Relaxed structures: CsRbTl2I4

In CsRbTl2I4, one Cs atom in 4 was replaced by K, Sr or Ba. All runs used one cell of 32 atoms, in which the atoms and the lattice relaxed.

CsRbTl2I4 (P2/m), relaxed in r2SCAN+SOC (our DFT code):
{"group": "P2/m", "cell": {"a": 8.961, "b": 5.164, "c": 8.966, "beta": 109.39}, "sites": [["Cs", "1a", 0, 0, 0], ["I", "2m", 0.2501, 0, 0.7325], ["I", "2n", 0.2635, 0.5, 0.2726], ["Rb", "1e", 0.5, 0.5, 0], ["Tl", "1f", 0, 0.5, 0.5], ["Tl", "1g", 0.5, 0, 0.5]]}

CsRbTl2I4 (P2/m), relaxed in HSEsol (our DFT code):
{"group": "P2/m", "cell": {"a": 8.821, "b": 5.087, "c": 8.852, "beta": 109.36}, "sites": [["Cs", "1a", 0, 0, 0], ["I", "2m", 0.2495, 0, 0.7321], ["I", "2n", 0.2629, 0.5, 0.2726], ["Rb", "1e", 0.5, 0.5, 0], ["Tl", "1f", 0, 0.5, 0.5], ["Tl", "1g", 0.5, 0, 0.5]]}

CsRbTl2I4 (P2/m), relaxed in LDA (SIESTA):
{"group": "P2/m", "cell": {"a": 8.555, "b": 4.937, "c": 8.561, "beta": 109.44}, "sites": [["Cs", "1a", 0, 0, 0], ["I", "2m", 0.2497, 0, 0.732], ["I", "2n", 0.2633, 0.5, 0.2727], ["Rb", "1e", 0.5, 0.5, 0], ["Tl", "1f", 0, 0.5, 0.5], ["Tl", "1g", 0.5, 0, 0.5]]}

K substituting for Cs in CsRbTl2I4 (P2/m), 1 in 4, relaxed in r2SCAN (our DFT code):
{"group": "C2/m", "cell": {"a": 17.858, "b": 20.578, "c": 10.314, "beta": 125.28}, "sites": [["Cs", "2b", 0, 0.5, 0], ["Cs", "4g", 0, 0.25, 0], ["I", "4i", 0.2418, 0, 0.7337], ["I", "4i", 0.2487, 0, 0.2574], ["I", "8j", 0.0031, 0.3736, 0.2747], ["I", "8j", 0.0049, 0.1185, 0.2592], ["I", "8j", 0.2405, 0.249, 0.7331], ["K", "2a", 0, 0, 0], ["Rb", "8j", 0.2484, 0.1245, 0.0005], ["Tl", "2c", 0, 0, 0.5], ["Tl", "2d", 0, 0.5, 0.5], ["Tl", "4h", 0, 0.2451, 0.5], ["Tl", "8j", 0.2486, 0.1241, 0.4964]]}

K substituting for Cs in CsRbTl2I4 (P2/m), 1 in 4, relaxed in PBEsol (our DFT code):
{"group": "C2/m", "cell": {"a": 17.484, "b": 20.16, "c": 10.117, "beta": 125.18}, "sites": [["Cs", "2b", 0, 0.5, 0], ["Cs", "4g", 0, 0.2499, 0], ["I", "4i", 0.2414, 0, 0.7311], ["I", "4i", 0.2495, 0.5, 0.7391], ["I", "8j", 0.0045, 0.3734, 0.2767], ["I", "8j", 0.0057, 0.119, 0.262], ["I", "8j", 0.2402, 0.2491, 0.7306], ["K", "2a", 0, 0, 0], ["Rb", "8j", 0.2488, 0.1245, 0.0007], ["Tl", "2c", 0, 0, 0.5], ["Tl", "2d", 0, 0.5, 0.5], ["Tl", "4h", 0, 0.2448, 0.5], ["Tl", "8j", 0.2492, 0.1244, 0.4974]]}

K substituting for Cs in CsRbTl2I4 (P2/m), 1 in 4, relaxed in HSE06 (our DFT code):
{"group": "C2/m", "cell": {"a": 17.974, "b": 20.729, "c": 10.379, "beta": 125.26}, "sites": [["Cs", "2b", 0, 0.5, 0], ["Cs", "4g", 0, 0.2499, 0], ["I", "4i", 0.2425, 0, 0.7502], ["I", "4i", 0.2483, 0, 0.24], ["I", "8j", 0.0029, 0.3739, 0.733], ["I", "8j", 0.0048, 0.119, 0.7507], ["I", "8j", 0.241, 0.249, 0.7479], ["K", "2a", 0, 0, 0], ["Rb", "8j", 0.2483, 0.1245, 0.4963], ["Tl", "2c", 0, 0, 0.5], ["Tl", "2d", 0, 0.5, 0.5], ["Tl", "4h", 0, 0.2467, 0.5], ["Tl", "8j", 0.248, 0.124, 0.0001]]}

K substituting for Cs in CsRbTl2I4 (P2/m), 1 in 4, relaxed in HSEsol (our DFT code):
{"group": "C2/m", "cell": {"a": 17.564, "b": 20.249, "c": 10.158, "beta": 125.2}, "sites": [["Cs", "2b", 0, 0.5, 0], ["Cs", "4g", 0, 0.2499, 0], ["I", "4i", 0.2417, 0, 0.7324], ["I", "4i", 0.2497, 0, 0.2593], ["I", "8j", 0.0037, 0.3736, 0.2752], ["I", "8j", 0.0053, 0.1189, 0.2606], ["I", "8j", 0.2405, 0.2491, 0.732], ["K", "2a", 0, 0, 0], ["Rb", "8j", 0.2486, 0.1245, 0.0005], ["Tl", "2c", 0, 0, 0.5], ["Tl", "2d", 0, 0.5, 0.5], ["Tl", "4h", 0, 0.2454, 0.5], ["Tl", "8j", 0.2487, 0.1243, 0.4968]]}

K substituting for Cs in CsRbTl2I4 (P2/m), 1 in 4, relaxed in LDA (SIESTA):
{"group": "C2/m", "cell": {"a": 17.031, "b": 19.643, "c": 9.831, "beta": 125.24}, "sites": [["Cs", "2b", 0, 0.5, 0], ["Cs", "4g", 0, 0.2501, 0], ["I", "4i", 0.2414, 0, 0.7503], ["I", "4i", 0.2494, 0, 0.2405], ["I", "8j", 0.0042, 0.3728, 0.7314], ["I", "8j", 0.0048, 0.1183, 0.7506], ["I", "8j", 0.2406, 0.2492, 0.7491], ["K", "2a", 0, 0, 0], ["Rb", "8j", 0.2495, 0.1246, 0.4977], ["Tl", "2c", 0, 0, 0.5], ["Tl", "2d", 0, 0.5, 0.5], ["Tl", "4h", 0, 0.2422, 0.5], ["Tl", "8j", 0.2495, 0.1247, 0.0009]]}

Sr substituting for Cs in CsRbTl2I4 (P2/m), 1 in 4, spin-polarized, relaxed in r2SCAN (our DFT code):
{"group": "C2/m", "cell": {"a": 17.295, "b": 20.893, "c": 10.105, "beta": 122.13}, "sites": [["Cs", "2b", 0, 0.5, 0], ["Cs", "4g", 0, 0.2483, 0], ["I", "4i", 0.2233, 0, 0.1981], ["I", "4i", 0.2413, 0, 0.7508], ["I", "8j", 0.0063, 0.1105, 0.2453], ["I", "8j", 0.0194, 0.3692, 0.746], ["I", "8j", 0.24, 0.2464, 0.7387], ["Rb", "8j", 0.236, 0.3807, 0.499], ["Sr", "2a", 0, 0, 0], ["Tl", "2c", 0, 0, 0.5], ["Tl", "2d", 0, 0.5, 0.5], ["Tl", "4h", 0, 0.2467, 0.5], ["Tl", "8j", 0.2442, 0.1282, 0.9918]]}

Sr substituting for Cs in CsRbTl2I4 (P2/m), 1 in 4, spin-polarized, relaxed in PBEsol (our DFT code):
{"group": "C2/m", "cell": {"a": 16.984, "b": 20.602, "c": 9.895, "beta": 122.71}, "sites": [["Cs", "2b", 0, 0.5, 0], ["Cs", "4g", 0, 0.25, 0], ["I", "4i", 0.2313, 0, 0.2169], ["I", "4i", 0.2405, 0, 0.7524], ["I", "8j", 0.0018, 0.1106, 0.7623], ["I", "8j", 0.0102, 0.3721, 0.7341], ["I", "8j", 0.239, 0.2487, 0.7474], ["Rb", "8j", 0.2459, 0.3765, 0.4992], ["Sr", "2a", 0, 0, 0], ["Tl", "2c", 0, 0, 0.5], ["Tl", "2d", 0, 0.5, 0.5], ["Tl", "4h", 0, 0.2472, 0.5], ["Tl", "8j", 0.2491, 0.1266, 0.9989]]}

Sr substituting for Cs in CsRbTl2I4 (P2/m), 1 in 4, spin-polarized, relaxed in LDA (SIESTA) (doubtful):
{"group": "C2/m", "cell": {"a": 16.04, "b": 20.133, "c": 9.559, "beta": 120.24}, "sites": [["Cs", "2b", 0, 0.5, 0], ["Cs", "4g", 0, 0.251, 0], ["I", "4i", 0.2359, 0, 0.2208], ["I", "4i", 0.2398, 0, 0.7529], ["I", "8j", 0.0017, 0.1129, 0.2441], ["I", "8j", 0.0131, 0.372, 0.7347], ["I", "8j", 0.2394, 0.2489, 0.7452], ["Rb", "8j", 0.2426, 0.3771, 0.4971], ["Sr", "2a", 0, 0, 0], ["Tl", "2c", 0, 0, 0.5], ["Tl", "2d", 0, 0.5, 0.5], ["Tl", "4h", 0, 0.2426, 0.5], ["Tl", "8j", 0.2469, 0.1275, 0.9965]]}

Ba substituting for Cs in CsRbTl2I4 (P2/m), 1 in 4, relaxed in r2SCAN (our DFT code):
{"group": "C2/m", "cell": {"a": 17.292, "b": 21.024, "c": 10.153, "beta": 122.27}, "sites": [["Ba", "2a", 0, 0, 0], ["Cs", "2b", 0, 0.5, 0], ["Cs", "4g", 0, 0.251, 0], ["I", "4i", 0.2393, 0, 0.2268], ["I", "4i", 0.2407, 0, 0.7501], ["I", "8j", 0.001, 0.1149, 0.248], ["I", "8j", 0.0095, 0.3733, 0.736], ["I", "8j", 0.2394, 0.2491, 0.7459], ["Rb", "8j", 0.2446, 0.376, 0.4971], ["Tl", "2c", 0, 0, 0.5], ["Tl", "2d", 0, 0.5, 0.5], ["Tl", "4h", 0, 0.2493, 0.5], ["Tl", "8j", 0.2497, 0.3729, 0.0014]]}

Ba substituting for Cs in CsRbTl2I4 (P2/m), 1 in 4, relaxed in PBEsol (our DFT code):
{"group": "C2/m", "cell": {"a": 16.943, "b": 20.572, "c": 9.956, "beta": 122.33}, "sites": [["Ba", "2a", 0, 0, 0], ["Cs", "2b", 0, 0.5, 0], ["Cs", "4g", 0, 0.2512, 0], ["I", "4i", 0.2401, 0, 0.7524], ["I", "4i", 0.2411, 0, 0.2284], ["I", "8j", 0.0015, 0.1153, 0.7525], ["I", "8j", 0.0098, 0.3733, 0.735], ["I", "8j", 0.2393, 0.2495, 0.749], ["Rb", "8j", 0.2456, 0.3757, 0.4967], ["Tl", "2c", 0, 0, 0.5], ["Tl", "2d", 0, 0.5, 0.5], ["Tl", "4h", 0, 0.2484, 0.5], ["Tl", "8j", 0.2495, 0.3734, 0.0007]]}

Ba substituting for Cs in CsRbTl2I4 (P2/m), 1 in 4, relaxed in r2SCAN+SOC (our DFT code):
{"group": "C2/m", "cell": {"a": 17.276, "b": 21.056, "c": 10.124, "beta": 122.39}, "sites": [["Ba", "2a", 0, 0, 0], ["Cs", "2b", 0, 0.5, 0], ["Cs", "4g", 0, 0.2505, 0], ["I", "4i", 0.2399, 0, 0.2277], ["I", "4i", 0.2405, 0, 0.749], ["I", "8j", 0.0002, 0.1145, 0.2471], ["I", "8j", 0.0089, 0.3732, 0.7355], ["I", "8j", 0.2395, 0.2492, 0.7466], ["Rb", "8j", 0.2455, 0.3756, 0.4976], ["Tl", "2c", 0, 0, 0.5], ["Tl", "2d", 0, 0.5, 0.5], ["Tl", "4h", 0, 0.25, 0.5], ["Tl", "8j", 0.2488, 0.3728, 0.0009]]}

Ba substituting for Cs in CsRbTl2I4 (P2/m), 1 in 4, relaxed in HSE06 (our DFT code):
{"group": "C2/m", "cell": {"a": 17.579, "b": 21.101, "c": 10.269, "beta": 123.05}, "sites": [["Ba", "2a", 0, 0, 0], ["Cs", "2b", 0, 0.5, 0], ["Cs", "4g", 0, 0.2509, 0], ["I", "4i", 0.2369, 0, 0.2261], ["I", "4i", 0.2415, 0, 0.7498], ["I", "8j", 0.0003, 0.114, 0.2443], ["I", "8j", 0.0081, 0.3737, 0.7362], ["I", "8j", 0.2398, 0.2491, 0.7463], ["Rb", "8j", 0.2461, 0.3757, 0.4978], ["Tl", "2c", 0, 0, 0.5], ["Tl", "2d", 0, 0.5, 0.5], ["Tl", "4h", 0, 0.2517, 0.5], ["Tl", "8j", 0.2492, 0.3733, 0.001]]}

Ba substituting for Cs in CsRbTl2I4 (P2/m), 1 in 4, relaxed in LDA (SIESTA):
{"group": "C2/m", "cell": {"a": 15.911, "b": 20.268, "c": 9.554, "beta": 119.47}, "sites": [["Ba", "2a", 0, 0, 0], ["Cs", "2b", 0, 0.5, 0], ["Cs", "4g", 0, 0.2517, 0], ["I", "4i", 0.2395, 0, 0.7529], ["I", "4i", 0.246, 0, 0.2332], ["I", "8j", 0.0006, 0.1176, 0.2527], ["I", "8j", 0.0116, 0.3734, 0.7353], ["I", "8j", 0.2395, 0.2495, 0.748], ["Rb", "8j", 0.2438, 0.3759, 0.4956], ["Tl", "2c", 0, 0, 0.5], ["Tl", "2d", 0, 0.5, 0.5], ["Tl", "4h", 0, 0.2467, 0.5], ["Tl", "8j", 0.2481, 0.127, 0.997]]}
